Relaxed structures: Tl2ClI

Biaxial strain was applied to a sheet of Tl2ClI in its plane. Positive strain is tensile. Only the atoms relaxed in the strained cells.

A sheet of Tl2ClI, unstable to distortion according to a learned potential, relaxed in PBE (VASP):
4
Lattice="4.8471 0 0 0 4.8471 0 0 0 16.3637" pbc="T T F"
Tl 2.424 2.424 6.59
Cl 0 0 6.788
Tl 0 0 9.791
I 2.424 2.424 9.883

A sheet of Tl2ClI, +1.5% biaxial strain in its plane, relaxed in PBE (VASP):
4
Lattice="4.9199 0 0 0 4.9199 0 0 0 16.3637" pbc="T T F"
Tl 2.46 2.46 6.604
Cl 0 0 6.799
Tl 0 0 9.775
I 2.46 2.46 9.873

A sheet of Tl2ClI, +3% biaxial strain in its plane, relaxed in PBE (VASP):
4
Lattice="4.9927 0 0 0 4.9927 0 0 0 16.3637" pbc="T T F"
Tl 2.496 2.496 6.617
Cl 0 0 6.81
Tl 0 0 9.762
I 2.496 2.496 9.863

A sheet of Tl2ClI, +6% biaxial strain in its plane, relaxed in PBE (VASP):
4
Lattice="5.1381 0 0 0 5.1381 0 0 0 16.3637" pbc="T T F"
Tl 2.569 2.569 6.639
Cl 0 0 6.832
Tl 0 0 9.736
I 2.569 2.569 9.845
